Relaxed structures: CsCuZrSe3

In CsCuZrSe3, one Se atom in 18 (6-fold site) was replaced by S, Br or Sb. All runs used one cell of 36 atoms, in which the atoms and the lattice relaxed.

S substituting for Se (6-fold site) in CsCuZrSe3 (Cmcm), 1 in 18, relaxed in r2SCAN:
36
Lattice="-5.88 8.0412 0.0062 -5.88 -8.0412 -0.0062 0 0.0077 10.2587" pbc="T T T"
Zr -5.88 8.023 0.033
Zr -7.843 -0.016 0.064
Zr -3.917 -0.016 0.064
Se -9.802 1.809 0.521
Se -5.88 1.809 0.525
Se -1.958 1.809 0.521
Cu -9.801 0.52 2.544
Cu -5.88 0.525 2.548
Cu -1.959 0.52 2.544
Cs -5.88 -3.934 2.586
Se -7.834 -0.94 2.584
Se -3.926 -0.94 2.584
Cs -7.841 4.102 2.551
Cs -3.919 4.102 2.551
Se -5.88 7.101 2.577
Se -9.788 1.798 4.586
Se -5.88 1.819 4.582
Se -1.972 1.798 4.586
Zr -5.88 -8.023 5.144
Zr -7.804 -0.009 5.204
Zr -3.956 -0.009 5.204
Se -9.789 -1.812 5.65
Se -1.971 -1.812 5.65
S -5.88 -1.67 5.676
Cs -7.818 -4.079 7.64
Cs -3.942 -4.079 7.64
Cu -5.88 -0.52 7.635
Se -5.88 -7.11 7.692
Cu -9.798 -0.525 7.676
Cu -1.962 -0.525 7.676
Se -7.845 0.944 7.711
Se -3.915 0.944 7.711
Cs -5.88 3.94 7.685
Se -9.796 -1.809 9.716
Se -5.88 -1.796 9.695
Se -1.964 -1.809 9.716

S substituting for Se (6-fold site) in CsCuZrSe3 (Cmcm), 1 in 18, relaxed in PBEsol:
36
Lattice="-5.7902 7.9143 0.007 -5.7902 -7.9143 -0.007 0 0.0088 10.0935" pbc="T T T"
Zr -7.724 -0.011 0.033
Zr -3.857 -0.011 0.033
Zr -5.79 7.899 0.019
Se -9.653 1.806 0.523
Se -5.79 1.805 0.528
Se -1.927 1.806 0.523
Cs -5.79 -3.894 2.544
Se -7.714 -0.973 2.541
Se -3.866 -0.973 2.541
Cu -9.65 0.488 2.513
Cu -5.79 0.494 2.521
Cu -1.93 0.488 2.513
Cs -7.721 4.019 2.512
Cs -3.859 4.019 2.512
Se -5.79 6.942 2.537
Se -9.636 1.8 4.512
Se -5.79 1.822 4.51
Se -1.944 1.8 4.512
Zr -5.79 -7.899 5.047
Zr -7.685 -0.015 5.09
Zr -3.895 -0.015 5.09
Se -9.643 -1.807 5.57
Se -1.937 -1.807 5.57
S -5.79 -1.666 5.6
Cs -7.696 -3.991 7.514
Cs -3.885 -3.991 7.514
Cu -5.79 -0.486 7.528
Se -5.79 -6.948 7.568
Cu -9.648 -0.493 7.564
Cu -1.932 -0.493 7.564
Se -7.727 0.979 7.585
Se -3.853 0.979 7.585
Cs -5.79 3.895 7.568
Se -5.79 -1.799 9.541
Se -9.646 -1.812 9.559
Se -1.934 -1.812 9.559

Br substituting for Se (6-fold site) in CsCuZrSe3 (Cmcm), 1 in 18, spin-polarized, relaxed in r2SCAN:
36
Lattice="-5.9096 8.0549 -0.0213 -5.9096 -8.0549 0.0213 0 -0.027 10.2838" pbc="T T T"
Se -9.842 1.803 0.519
Se -5.91 1.789 0.534
Se -1.977 1.803 0.519
Cs -5.91 -3.919 2.511
Se -5.91 7.147 2.535
Se -7.907 -0.939 2.58
Se -3.913 -0.939 2.58
Cu -9.838 0.544 2.56
Cu -5.91 0.489 2.566
Cu -1.981 0.544 2.56
Cs -7.844 4.095 2.582
Cs -3.975 4.095 2.582
Se -5.91 1.695 4.641
Se -9.916 1.894 4.564
Se -1.903 1.894 4.564
Zr -8.125 0.107 5.064
Zr -3.694 0.107 5.064
Zr -5.91 7.987 5.142
Se -9.833 -1.869 5.684
Br -5.91 -1.85 5.709
Se -1.987 -1.869 5.684
Se -5.91 -7.149 7.737
Cu -9.873 -0.57 7.709
Cu -1.946 -0.57 7.709
Se -7.894 0.874 7.696
Se -3.925 0.874 7.696
Cs -5.91 3.892 7.66
Cs -7.89 -4.155 7.75
Cs -3.929 -4.155 7.75
Cu -5.91 -0.441 7.937
Se -9.856 -1.847 9.748
Se -1.964 -1.847 9.748
Se -5.91 -1.871 9.805
Zr -7.886 -0.033 10.278
Zr -3.933 -0.033 10.278
Zr -5.91 8.01 10.251

Br substituting for Se (6-fold site) in CsCuZrSe3 (Cmcm), 1 in 18, spin-polarized, relaxed in PBEsol (doubtful):
36
Lattice="-5.8011 7.9306 -0.0068 -5.8011 -7.9306 0.0068 0 -0.0085 10.1213" pbc="T T T"
Zr -5.801 7.909 0
Se -9.657 1.804 0.523
Se -5.801 1.795 0.536
Se -1.945 1.804 0.523
Cs -5.801 -3.914 2.435
Cu -9.644 0.507 2.526
Cu -5.801 0.485 2.542
Cu -1.958 0.507 2.526
Cs -7.715 4.024 2.507
Cs -3.887 4.024 2.507
Se -5.801 6.992 2.526
Se -7.739 -0.974 2.552
Se -3.863 -0.974 2.552
Se -5.801 1.803 4.533
Se -9.726 1.865 4.502
Se -1.876 1.865 4.502
Zr -7.882 0.117 4.981
Zr -3.72 0.117 4.981
Zr -5.801 7.857 5.099
Se -9.648 -1.832 5.587
Br -5.801 -1.811 5.618
Se -1.954 -1.832 5.587
Se -5.801 -6.97 7.596
Cs -7.753 -4.064 7.642
Cs -3.849 -4.064 7.642
Cu -9.695 -0.521 7.585
Cu -1.907 -0.521 7.585
Se -7.743 0.921 7.569
Se -3.859 0.921 7.569
Cs -5.801 3.879 7.573
Cu -5.801 -0.423 7.8
Se -5.801 -1.871 9.639
Se -9.674 -1.839 9.581
Se -1.928 -1.839 9.581
Zr -7.74 -0.021 10.113
Zr -3.862 -0.021 10.113

Sb substituting for Se (6-fold site) in CsCuZrSe3 (Cmcm), 1 in 18, relaxed in r2SCAN:
36
Lattice="-5.8727 8.1467 -0.011 -5.8727 -8.1467 0.011 0 -0.0138 10.2928" pbc="T T T"
Zr -7.823 0.019 0.032
Zr -3.922 0.019 0.032
Se -9.785 1.817 0.548
Se -5.873 1.846 0.537
Se -1.96 1.817 0.548
Cs -5.873 -4.01 2.427
Cu -5.873 0.532 2.55
Se -7.828 -0.935 2.564
Se -3.918 -0.935 2.564
Cu -9.784 0.519 2.58
Cu -1.961 0.519 2.58
Cs -7.841 4.171 2.623
Cs -3.904 4.171 2.623
Se -5.873 7.208 2.554
Se -9.8 1.821 4.593
Se -5.873 1.813 4.596
Se -1.946 1.821 4.593
Zr -5.873 -8.128 5.115
Zr -7.822 0.006 5.193
Zr -3.923 0.006 5.193
Sb -5.873 -2.082 5.605
Se -9.804 -1.817 5.707
Se -1.942 -1.817 5.707
Cu -5.873 -0.546 7.625
Se -5.873 -7.196 7.729
Cu -9.795 -0.516 7.723
Cu -1.95 -0.516 7.723
Se -7.821 0.934 7.736
Se -3.925 0.934 7.736
Cs -5.873 3.996 7.689
Cs -7.883 -4.218 7.821
Cs -3.862 -4.218 7.821
Se -5.873 -1.791 9.711
Se -9.789 -1.81 9.757
Se -1.956 -1.81 9.757
Zr -5.873 -8.157 10.257

Sb substituting for Se (6-fold site) in CsCuZrSe3 (Cmcm), 1 in 18, relaxed in PBEsol:
36
Lattice="-5.7723 8.0185 -0.0116 -5.7723 -8.0185 0.0116 0 -0.0145 10.1221" pbc="T T T"
Zr -7.688 0.02 0.013
Zr -3.857 0.02 0.013
Se -9.617 1.819 0.545
Se -5.772 1.847 0.533
Se -1.927 1.819 0.545
Cs -5.772 -3.96 2.399
Se -7.692 -0.968 2.522
Se -3.853 -0.968 2.522
Cu -9.621 0.489 2.536
Cu -5.772 0.507 2.51
Cu -1.924 0.489 2.536
Se -5.772 7.043 2.512
Cs -7.708 4.084 2.577
Cs -3.837 4.084 2.577
Se -9.635 1.82 4.513
Se -5.772 1.82 4.514
Se -1.91 1.82 4.513
Zr -5.772 -8.011 5.047
Zr -7.695 0.013 5.087
Zr -3.85 0.013 5.087
Sb -5.772 -2.074 5.515
Se -9.626 -1.827 5.62
Se -1.918 -1.827 5.62
Cu -5.772 -0.513 7.516
Se -5.772 -7.041 7.599
Cu -9.624 -0.491 7.594
Cu -1.921 -0.491 7.594
Se -7.686 0.967 7.603
Se -3.858 0.967 7.603
Cs -5.772 3.954 7.566
Cs -7.748 -4.136 7.698
Cs -3.797 -4.136 7.698
Se -5.772 -1.799 9.544
Se -9.62 -1.81 9.592
Se -1.924 -1.81 9.592
Zr -5.772 -8.025 10.105
